Relaxed structures from a DFT study of interstitial Li in Nb2O5 (C2/c)

They can include metastable forms and reference structures, such as a clean host or a free molecule. Learned potentials proposed many of the starting structures, and made any amorphous part.

A periodic cell (LiNb20O50, charge +1), relaxed in r2SCAN:
71
Lattice="6.3972 -7.3394 0.0298 -7.8231 -2.4465 5.3619 -4.9713 -7.3394 -5.4214" pbc="T T T"
Nb -3.545 -11.061 -4.075
O -5.327 -6.895 -4.071
Nb -0.733 -13.533 -4.046
Nb -3.515 -6.256 -4.046
O -1.743 -15.06 -3.389
O -1.727 -10.165 -3.402
O 2.123 -11.957 -2.898
O -4.253 -9.522 -2.915
O -0.71 -12.517 -2.531
O -7.104 -10.088 -2.541
O -0.701 -7.626 -2.531
O -3.236 -11.895 -2.034
O 3.17 -9.439 -1.967
O -3.229 -6.988 -2.024
Nb -4.219 -13.437 -1.391
Nb -1.42 -10.983 -1.355
Nb -7.824 -8.555 -1.378
Nb -4.256 -8.531 -1.383
O -6.044 -7.813 -1.383
Nb -1.411 -6.081 -1.358
O -6.055 -12.771 -1.292
Nb 2.159 -10.977 -1.333
O 0.367 -10.263 -1.339
Nb 2.138 -6.091 -1.319
O 0.364 -5.344 -1.329
O -2.476 -14.348 -0.7
O -8.836 -11.886 -0.742
O -2.453 -9.444 -0.716
O 3.956 -6.991 -0.67
O -2.448 -4.553 -0.704
O -4.979 -10.077 -0.231
O 1.427 -7.64 -0.168
O -4.977 -5.199 -0.227
O 1.431 -2.75 -0.193
O -4.996 -14.956 -0.138
O -7.805 -14.388 0.155
O -1.465 -11.979 0.172
O -7.809 -9.539 0.156
O -1.412 -7.083 0.169
O -1.408 -2.186 0.199
O -10.326 -10.195 0.633
O -4.013 -12.619 0.699
O -3.949 -7.724 0.661
O 2.46 -5.271 0.703
O -3.94 -2.837 0.672
Li -6.195 -13.585 0.852
O -6.717 -11.828 1.339
Nb -8.512 -11.084 1.317
Nb -4.921 -10.986 1.34
O -0.354 -9.377 1.336
Nb -2.122 -8.613 1.319
O -6.775 -6.906 1.305
Nb -8.557 -6.176 1.319
Nb -4.986 -6.189 1.298
Nb -2.134 -3.736 1.347
Nb 1.427 -8.644 1.354
O -0.352 -4.471 1.366
O -3.161 -10.157 1.996
O -9.563 -7.724 1.975
O -3.17 -5.277 1.983
O -5.717 -9.523 2.499
O 0.693 -7.107 2.524
O -5.69 -4.652 2.474
O -8.538 -5.177 2.843
O -2.126 -7.633 2.851
O -4.663 -7.013 3.358
O -4.652 -2.112 3.365
Nb -2.893 -6.096 3.987
Nb -5.678 -3.658 3.999
Nb -2.842 -10.989 4.059
O -1.059 -10.255 4.051

A periodic cell (LiNb20O50, charge +1), relaxed in r2SCAN:
71
Lattice="6.3972 -7.3394 0.0298 -7.8231 -2.4465 5.3619 -4.9713 -7.3394 -5.4214" pbc="T T T"
Nb -3.521 -11.038 -4.062
O -5.313 -6.887 -4.089
Nb -3.551 -6.139 -4.05
Nb -0.7 -13.478 -4.035
O -1.725 -15.017 -3.391
O -1.709 -10.119 -3.39
O 2.145 -11.945 -2.855
O -4.241 -9.491 -2.908
O -0.68 -12.482 -2.51
O -7.071 -10.029 -2.541
O -0.67 -7.584 -2.491
O -3.202 -11.852 -2.021
O 3.221 -9.41 -1.996
O -3.2 -6.951 -2.012
Nb -4.235 -13.384 -1.368
O -6.013 -12.657 -1.364
Nb -1.405 -10.926 -1.372
Nb -7.783 -8.507 -1.376
Nb -4.227 -8.498 -1.385
O -6.011 -7.763 -1.373
O 0.385 -5.312 -1.356
Nb 2.171 -10.937 -1.335
O 0.381 -10.211 -1.337
Nb -1.398 -6.043 -1.34
Nb 2.169 -6.035 -1.341
O -2.416 -14.286 -0.698
O -8.807 -11.842 -0.702
O -2.421 -9.388 -0.712
O 3.981 -6.959 -0.671
O -2.432 -4.504 -0.693
O -4.937 -14.937 -0.19
O -4.939 -10.034 -0.212
O 1.446 -7.588 -0.181
O -4.954 -5.117 -0.173
O 1.455 -2.706 -0.164
O -7.789 -14.379 0.175
O -1.379 -11.911 0.19
O -7.795 -9.476 0.17
O -1.375 -7.012 0.207
O -1.386 -2.159 0.179
O -3.916 -12.572 0.667
O -10.316 -10.124 0.67
O -3.923 -7.663 0.679
O 2.48 -5.24 0.704
O -3.922 -2.768 0.684
O -6.709 -11.748 1.336
Nb -8.491 -11.024 1.344
Nb -4.926 -11.018 1.318
O -0.351 -9.324 1.343
Nb -2.145 -8.514 1.343
O -6.727 -6.843 1.323
Nb -8.546 -6.21 1.28
Nb -4.936 -6.123 1.347
Nb 1.455 -8.561 1.354
O -0.336 -4.423 1.351
Nb -2.116 -3.695 1.357
Li -0.776 -11.123 1.772
O -3.095 -10.113 1.974
O -9.55 -7.687 1.992
O -3.148 -5.22 2.016
O -5.627 -9.485 2.496
O 0.724 -7.057 2.533
O -5.677 -4.562 2.516
O -8.463 -5.089 2.749
O -2.107 -7.579 2.897
O -4.627 -6.939 3.383
O -4.627 -2.059 3.387
O -1.02 -10.257 3.986
Nb -2.848 -10.952 4.054
Nb -2.823 -6.049 4.072
Nb -5.612 -3.576 4.104

A periodic cell (LiNb48O120, charge +1), relaxed in r2SCAN:
169
Lattice="-12.7944 0 -0.0595 -3.5454 7.3394 -10.813 -3.5454 -7.3394 -10.813" pbc="T T T"
O -17.422 -0.387 -20.993
O -7.442 0.47 -20.271
O -10.246 -0.363 -19.627
O -12.769 0.272 -19.145
O -15.621 -0.279 -18.784
O -11.741 -2.088 -18.253
O -18.142 0.367 -18.281
Nb -9.938 -1.19 -17.574
Nb -6.376 -1.189 -17.57
O -8.155 -0.455 -17.579
Nb -16.322 1.268 -17.611
Nb -12.754 1.264 -17.615
O -14.541 1.993 -17.614
O -17.364 -2.081 -16.962
O -17.355 2.806 -16.964
O -10.96 0.357 -16.936
O -13.489 -0.28 -16.453
O -7.102 -2.73 -16.421
O -7.082 2.166 -16.419
O -16.323 0.278 -16.079
O -9.93 2.72 -16.06
O -9.938 -2.171 -16.039
O -12.466 -2.808 -15.555
O -12.45 2.078 -15.57
O -6.061 -0.364 -15.532
O -8.885 -4.444 -14.881
Nb -10.671 -3.712 -14.877
Nb -7.106 -3.712 -14.886
O -15.271 -1.997 -14.895
Nb -17.05 -1.258 -14.922
Nb -13.486 -1.259 -14.918
O -8.867 0.451 -14.885
Nb -10.653 1.175 -14.89
Nb -7.083 1.181 -14.883
O -15.26 2.896 -14.92
Nb -17.045 3.621 -14.909
Nb -13.474 3.622 -14.929
O -5.287 -2.809 -14.215
O -11.683 -0.365 -14.235
O -5.276 2.08 -14.207
O -11.674 4.531 -14.249
O -14.198 0.284 -13.755
O -14.2 5.164 -13.768
O -14.221 -4.627 -13.74
O -7.806 -2.172 -13.716
O -7.797 2.723 -13.72
O -17.049 -5.172 -13.391
O -17.044 -0.285 -13.383
O -10.642 2.17 -13.362
O -17.039 4.614 -13.38
O -10.663 -2.724 -13.344
O -13.19 -2.087 -12.861
O -13.161 2.816 -12.877
O -6.789 -4.54 -12.84
O -6.771 0.361 -12.834
O -6.767 5.255 -12.835
Nb -11.376 -6.087 -12.192
Nb -7.81 -6.09 -12.181
O -9.593 -5.353 -12.183
Nb -14.169 -3.634 -12.224
Nb -5.019 -3.625 -12.22
Nb -11.373 -1.174 -12.189
Nb -7.799 -1.174 -12.187
O -9.588 -0.452 -12.181
Nb -14.185 1.285 -12.231
Nb -4.966 1.264 -12.162
O -15.977 1.994 -12.224
Nb -11.355 3.718 -12.205
Nb -7.787 3.712 -12.188
O -9.572 4.443 -12.194
Nb -14.193 6.141 -12.233
Nb -4.965 6.16 -12.161
O -16 -2.962 -12.128
O -12.421 -4.537 -11.533
O -5.991 -2.08 -11.522
O -12.394 0.368 -11.545
O -5.986 2.806 -11.511
O -12.384 5.253 -11.549
O -14.916 -0.266 -11.067
O -14.909 4.607 -11.059
O -14.944 -5.141 -10.966
O -8.517 -2.721 -11.025
O -8.51 2.168 -11.023
O -8.514 7.052 -11.018
O -11.364 -7.068 -10.658
O -11.403 -2.168 -10.658
O -11.351 2.733 -10.667
O -4.951 -4.577 -10.628
O -4.952 0.273 -10.629
O -4.962 5.177 -10.627
O -13.88 2.087 -10.174
O -7.483 -5.253 -10.145
O -13.951 -2.808 -10.136
O -7.479 -0.363 -10.139
O -7.48 4.528 -10.139
Li -3.344 -3.763 -9.931
Nb -14.877 -6.235 -9.483
Nb -5.701 -6.169 -9.475
O -10.307 -4.427 -9.496
Nb -12.096 -3.709 -9.488
Nb -8.514 -3.708 -9.494
Nb -5.68 -1.254 -9.466
Nb -14.87 -1.176 -9.502
O -10.29 0.457 -9.497
Nb -12.063 1.206 -9.505
Nb -8.501 1.184 -9.49
O -3.894 2.902 -9.463
Nb -14.904 3.627 -9.522
Nb -5.678 3.628 -9.464
O -10.285 5.327 -9.492
Nb -12.063 6.055 -9.494
Nb -8.503 6.063 -9.485
O -3.87 -1.999 -9.447
O -13.105 -5.26 -8.838
O -6.696 -2.799 -8.829
O -13.096 -0.35 -8.844
O -6.702 2.086 -8.814
O -13.101 4.53 -8.847
O -2.844 -4.594 -8.315
O -9.225 -2.169 -8.335
O -2.848 0.302 -8.294
O -9.226 2.722 -8.323
O -2.827 5.177 -8.299
O -5.673 -5.163 -7.955
O -12.084 -2.719 -7.96
O -12.068 2.178 -7.966
O -5.669 -0.274 -7.934
O -5.673 4.616 -7.931
O -8.191 -4.531 -7.453
O -14.597 2.812 -7.469
O -14.598 -2.076 -7.45
O -8.193 0.36 -7.444
Nb -6.392 -3.628 -6.773
O -4.597 -2.907 -6.768
Nb -12.788 -1.18 -6.783
Nb -9.217 -1.181 -6.801
O -11.002 -0.454 -6.795
Nb -6.402 1.27 -6.766
O -4.614 2.001 -6.759
Nb -12.793 3.715 -6.794
Nb -9.223 3.711 -6.791
O -11.008 4.441 -6.792
Nb -2.811 -3.618 -6.743
Nb -2.83 1.286 -6.744
O -7.412 -2.085 -6.127
O -13.817 0.366 -6.149
O -7.423 2.809 -6.113
O -9.935 -2.73 -5.646
O -3.542 -0.275 -5.598
O -9.945 2.165 -5.627
O -12.779 -2.167 -5.254
O -12.79 2.724 -5.266
O -6.39 0.279 -5.238
O -8.91 -0.368 -4.753
O -2.51 -2.814 -4.715
O -2.523 2.088 -4.714
O -5.321 -1.995 -4.077
Nb -7.104 -1.268 -4.078
Nb -3.536 -1.267 -4.069
O -11.722 0.446 -4.103
Nb -13.506 1.173 -4.109
Nb -9.935 1.167 -4.104
O -1.736 -0.362 -3.395
O -8.148 2.085 -3.417
O -4.266 0.27 -2.904
O -7.107 -0.278 -2.542
O -9.632 0.356 -2.05
O -12.427 -0.456 -1.4
O -2.444 0.372 -0.701

A periodic cell (LiNb20O50, charge +1), relaxed in HSE06:
71
Lattice="6.3972 -7.3394 0.0298 -7.8231 -2.4465 5.3619 -4.9713 -7.3394 -5.4214" pbc="T T T"
Nb -0.746 -13.526 -4.058
Nb -3.528 -11.054 -4.061
O -5.324 -6.79 -4.066
Nb -3.501 -6.246 -4.027
O -1.735 -15.032 -3.384
O -1.718 -10.137 -3.398
O 2.155 -11.958 -2.838
O -4.215 -9.536 -2.849
O -0.746 -12.504 -2.596
O -7.143 -10.074 -2.61
O -0.739 -7.615 -2.599
O -3.246 -11.927 -2.037
O 3.162 -9.469 -1.97
O -3.239 -7.015 -2.033
Nb -4.205 -13.45 -1.373
Nb -1.436 -10.995 -1.367
Nb -7.839 -8.565 -1.394
Nb -4.24 -8.544 -1.367
O -6.043 -7.924 -1.381
Nb -1.428 -6.092 -1.371
O -6.054 -12.869 -1.294
Nb 2.172 -10.983 -1.315
O 0.365 -10.37 -1.339
Nb 2.157 -6.102 -1.309
O 0.365 -5.459 -1.333
O -2.474 -14.376 -0.695
O -8.83 -11.919 -0.74
O -2.447 -9.472 -0.71
O 3.963 -7.018 -0.663
O -2.444 -4.579 -0.702
O -4.941 -10.063 -0.16
O -4.94 -5.184 -0.159
O -4.964 -14.942 -0.065
O 1.465 -7.624 -0.103
O 1.467 -2.739 -0.125
O -7.837 -14.401 0.093
O -1.5 -11.994 0.106
O -7.846 -9.554 0.087
O -1.452 -7.098 0.102
O -1.446 -2.2 0.13
O -10.337 -10.164 0.629
O -4.016 -12.589 0.697
O -3.956 -7.694 0.656
O 2.457 -5.246 0.696
O -3.948 -2.808 0.668
Li -6.197 -13.581 0.844
O -6.721 -11.729 1.332
Nb -8.532 -11.074 1.3
O -0.354 -9.262 1.336
Nb -2.14 -8.602 1.305
O -6.772 -6.799 1.304
Nb -8.569 -6.169 1.307
Nb -4.97 -6.176 1.314
Nb -2.151 -3.724 1.331
Nb -4.906 -10.981 1.355
Nb 1.443 -8.631 1.366
O -0.353 -4.36 1.361
O -3.16 -10.13 1.997
O -9.557 -7.699 1.981
O -3.157 -5.251 1.992
O -5.651 -4.665 2.542
O -5.674 -9.539 2.563
O 0.729 -7.116 2.59
O -2.163 -7.617 2.785
O -8.576 -5.165 2.777
O -4.661 -7.037 3.359
O -4.662 -2.14 3.361
Nb -2.858 -10.998 4.043
Nb -2.901 -6.104 3.975
Nb -5.662 -3.669 4.015
O -1.059 -10.367 4.05

A periodic cell (LiNb20O50, net moment 1 μB), relaxed in HSE06:
71
Lattice="6.3972 -7.3394 0.0298 -7.8231 -2.4465 5.3619 -4.9713 -7.3394 -5.4214" pbc="T T T"
Nb -0.742 -13.523 -4.054
Nb -3.529 -11.053 -4.056
O -5.331 -6.796 -4.056
Nb -3.502 -6.252 -4.025
O -1.724 -15.033 -3.382
O -1.74 -10.15 -3.39
O -4.222 -9.532 -2.853
O 2.149 -11.946 -2.842
O -0.739 -12.504 -2.59
O -7.141 -10.074 -2.617
O -0.746 -7.621 -2.59
O -3.241 -11.922 -2.031
O 3.158 -9.46 -1.972
O -3.254 -7.02 -2.03
Nb -1.431 -10.988 -1.364
Nb -7.832 -8.573 -1.389
Nb -4.249 -8.559 -1.357
O -6.045 -7.921 -1.377
Nb -1.423 -6.105 -1.385
Nb -4.204 -13.432 -1.345
O -6.052 -12.853 -1.287
Nb 2.174 -10.983 -1.314
O 0.37 -10.366 -1.329
Nb 2.154 -6.097 -1.305
O 0.355 -5.453 -1.338
O -2.462 -14.393 -0.706
O -8.843 -11.921 -0.741
O -2.432 -9.461 -0.706
O 3.964 -7.017 -0.659
O -2.446 -4.573 -0.706
O -4.925 -10.073 -0.186
O -4.935 -5.179 -0.153
O -4.985 -14.957 -0.071
O 1.464 -7.613 -0.102
O 1.463 -2.746 -0.128
O -7.831 -14.398 0.094
O -1.483 -11.986 0.106
O -7.844 -9.565 0.089
O -1.456 -7.087 0.103
O -1.447 -2.198 0.122
O -3.959 -12.662 0.65
O -10.357 -10.165 0.618
O -3.962 -7.696 0.666
O 2.46 -5.24 0.713
O -3.946 -2.798 0.669
Li -6.186 -13.567 0.835
O -6.783 -11.768 1.342
Nb -8.52 -11.098 1.302
O -0.343 -9.254 1.341
Nb -2.142 -8.601 1.315
O -6.778 -6.789 1.282
Nb -8.609 -6.161 1.297
Nb -4.991 -6.184 1.317
Nb -2.153 -3.728 1.322
Nb -4.914 -10.958 1.369
Nb 1.436 -8.615 1.376
O -0.356 -4.36 1.364
O -3.114 -10.106 2.014
O -9.573 -7.713 1.975
O -3.156 -5.243 1.996
O -5.658 -4.662 2.542
O -5.683 -9.514 2.565
O 0.75 -7.119 2.608
O -2.149 -7.598 2.793
O -8.586 -5.17 2.78
O -4.659 -7.022 3.358
O -4.657 -2.146 3.362
Nb -2.854 -10.992 4.035
Nb -2.897 -6.106 3.972
Nb -5.663 -3.666 4.016
O -1.059 -10.363 4.055

A periodic cell (LiNb20O50, charge +1), relaxed in DD-RSH-CAM:
71
Lattice="6.3972 -7.3394 0.0298 -7.8231 -2.4465 5.3619 -4.9713 -7.3394 -5.4214" pbc="T T T"
Nb -0.745 -13.516 -4.065
Nb -3.523 -11.052 -4.053
O -5.322 -6.759 -4.06
Nb -3.501 -6.237 -4.015
O -1.732 -15.019 -3.378
O -1.717 -10.127 -3.392
O 2.161 -11.946 -2.834
O -4.199 -9.546 -2.825
O -0.761 -12.497 -2.614
O -7.159 -10.062 -2.636
O -0.752 -7.611 -2.622
O -3.249 -11.941 -2.04
O 3.159 -9.478 -1.972
O -3.244 -7.023 -2.044
Nb -4.2 -13.458 -1.363
Nb -1.44 -11.003 -1.373
Nb -7.842 -8.574 -1.403
Nb -4.238 -8.553 -1.358
O -6.044 -7.964 -1.38
Nb -1.432 -6.097 -1.38
O -6.053 -12.896 -1.294
Nb 2.172 -10.988 -1.314
O 0.362 -10.407 -1.334
Nb 2.164 -6.107 -1.3
O 0.366 -5.504 -1.336
O -2.475 -14.387 -0.69
O -8.832 -11.932 -0.736
O -2.444 -9.483 -0.703
O 3.968 -7.027 -0.655
O -2.445 -4.589 -0.702
O -4.925 -10.052 -0.134
O 1.484 -7.615 -0.082
O -4.921 -5.175 -0.135
O 1.483 -2.733 -0.101
O -4.959 -14.925 -0.039
O -7.838 -14.401 0.085
O -1.514 -12.004 0.086
O -7.861 -9.565 0.063
O -1.474 -7.107 0.078
O -1.465 -2.208 0.105
O -10.341 -10.15 0.624
O -3.959 -7.682 0.65
O -4.016 -12.577 0.694
O 2.458 -5.238 0.69
O -3.952 -2.796 0.66
Li -6.202 -13.573 0.837
O -6.723 -11.719 1.32
Nb -8.532 -11.073 1.293
O -0.354 -9.217 1.335
Nb -2.145 -8.596 1.299
O -6.768 -6.762 1.306
Nb -8.569 -6.168 1.301
Nb -4.962 -6.168 1.324
Nb -2.154 -3.719 1.322
Nb -4.906 -10.983 1.362
Nb 1.447 -8.622 1.374
O -0.353 -4.319 1.352
O -3.165 -10.12 1.998
O -9.555 -7.692 1.988
O -3.15 -5.24 2.003
O -5.652 -9.551 2.587
O 0.744 -7.119 2.609
O -5.635 -4.673 2.564
O -2.178 -7.607 2.764
O -8.592 -5.16 2.753
O -4.656 -7.046 3.361
O -4.665 -2.15 3.354
Nb -2.862 -11.004 4.034
Nb -2.901 -6.11 3.973
Nb -5.658 -3.674 4.023
O -7.458 -3.07 4.017

A periodic cell (LiNb20O50, net moment 1 μB), relaxed in DD-RSH-CAM:
71
Lattice="6.3972 -7.3394 0.0298 -7.8231 -2.4465 5.3619 -4.9713 -7.3394 -5.4214" pbc="T T T"
Nb -0.744 -13.516 -4.06
O -5.331 -6.76 -4.054
Nb -3.524 -11.047 -4.047
Nb -3.501 -6.244 -4.017
O -1.722 -15.02 -3.378
O -1.74 -10.143 -3.383
O 2.159 -11.943 -2.831
O -4.206 -9.541 -2.832
O -0.752 -12.496 -2.61
O -7.157 -10.064 -2.641
O -0.765 -7.613 -2.613
O -3.242 -11.936 -2.037
O 3.155 -9.47 -1.974
O -3.259 -7.029 -2.036
Nb -1.435 -10.994 -1.371
Nb -7.836 -8.582 -1.398
O -6.046 -7.959 -1.377
Nb -1.43 -6.112 -1.393
Nb -4.197 -13.439 -1.335
O -6.049 -12.887 -1.286
Nb 2.177 -10.988 -1.31
O 0.368 -10.402 -1.329
Nb -4.247 -8.57 -1.347
Nb 2.158 -6.101 -1.297
O 0.353 -5.491 -1.334
O -2.46 -14.407 -0.703
O -8.843 -11.933 -0.736
O -2.426 -9.471 -0.7
O 3.967 -7.025 -0.654
O -2.448 -4.584 -0.704
O -4.903 -10.062 -0.172
O 1.481 -7.601 -0.078
O -4.918 -5.169 -0.131
O 1.478 -2.739 -0.105
O -4.977 -14.949 -0.049
O -7.84 -14.401 0.079
O -1.495 -11.996 0.084
O -7.86 -9.577 0.066
O -1.473 -7.095 0.081
O -1.464 -2.206 0.098
O -3.949 -12.668 0.636
O -10.363 -10.151 0.613
O -3.963 -7.683 0.663
O 2.46 -5.23 0.707
O -3.95 -2.787 0.664
Li -6.186 -13.563 0.832
O -6.799 -11.753 1.335
Nb -8.525 -11.095 1.295
O -0.343 -9.21 1.341
Nb -2.148 -8.595 1.31
O -6.775 -6.751 1.284
Nb -8.615 -6.157 1.287
Nb -4.985 -6.175 1.325
Nb -2.159 -3.721 1.313
Nb -4.912 -10.952 1.378
Nb 1.441 -8.607 1.385
O -0.356 -4.319 1.359
O -3.1 -10.091 2.022
O -9.571 -7.705 1.981
O -3.151 -5.231 2.005
O -5.675 -9.519 2.593
O 0.766 -7.127 2.63
O -5.642 -4.67 2.565
O -2.163 -7.584 2.771
O -8.603 -5.163 2.755
O -4.656 -7.031 3.359
O -4.659 -2.158 3.356
Nb -2.86 -10.998 4.026
Nb -2.898 -6.111 3.968
Nb -5.658 -3.673 4.026
O -7.457 -3.066 4.024
